Crystal record: Ni12AlSb3 (P4/mmm)

This crystal was modelled from Ni12AlAs3 (P4/mmm) by replacing As by Sb.

Method
Structure relaxed by r2SCAN in our DFT code. Relaxed separately: the hybrid HSE06 (our DFT code) and PBEsol (our DFT code).

Computing times, on virtual CPUs of a shared Intel Xeon server
Method | k-points | One run
r2SCAN (our DFT code) | 9×9×2 | 2.5 min on 1 CPU
PBEsol (our DFT code) | 9×9×2 | 1.8 min on 1 CPU
MS-PBEl (VASP) | 9×9×2 | not given
r2SCAN+rVV10 (our DFT code) | 9×9×2 | 89 s on 1 CPU
HSE06 (our DFT code) | 9×9×2 | 85 s on 8 CPUs
HSEsol (our DFT code) | 9×9×2 | 95 s on 8 CPUs
One run is the wall time to compute the 16-atom cell from scratch, at fixed geometry with those k-points, plus any analysis of its bands, orbitals and charges, which differs between methods.

The properties listed below are for a state with no moment on Ni. HSE06 tends to make a metal's bands too wide and its moments too large, so a GGA is often nearer to measurement. The density of states is a broadened average over interpolated bands, and can be 20% or more from the value at the Fermi level itself.

Structure
data_Ni12AlSb3
_symmetry_space_group_name_H-M 'P4/mmm'
_symmetry_Int_Tables_number 123
_cell_length_a 3.662
_cell_length_b 3.662
_cell_length_c 14.496
_cell_angle_alpha 90
_cell_angle_beta 90
_cell_angle_gamma 90
loop_
_atom_site_label
_atom_site_fract_x
_atom_site_fract_y
_atom_site_fract_z
Al1 0.5 0.5 0
Ni1 0 0 0
Ni2 0 0 0.5
Ni3 0 0 0.2472
Ni4 0 0.5 0.117
Ni5 0 0.5 0.3725
Sb1 0.5 0.5 0.5
Sb2 0.5 0.5 0.2419

Properties
Property | Method and value
Formation energy (eV/atom) | r2SCAN gives −0.177, HSE06 gives −0.220, PBEsol gives −0.251
Volume per atom (Å³) | r2SCAN gives 12.15, HSE06 gives 12.07, PBEsol gives 12.05
Bulk modulus (GPa) | r2SCAN gives 192, PBEsol gives 196
Density of states within 0.4 eV of E_F (states/eV per atom) | r2SCAN gives 0.67, HSE06 gives 0.38, PBEsol gives 0.68
Shear modulus (GPa) | r2SCAN gives 84, PBEsol gives 86
Debye temperature from elasticity (K) | r2SCAN gives 435, PBEsol gives 438

It has no band gap in r2SCAN, and the states at the Fermi level are mainly Ni d. It has none in HSE06 or HSEsol either. The machine-learned potential SevenNet-0 disagrees on the shear modulus, giving 49 GPa.

Stability
At 0 K, PBEsol finds no imaginary vibration at the zone centre.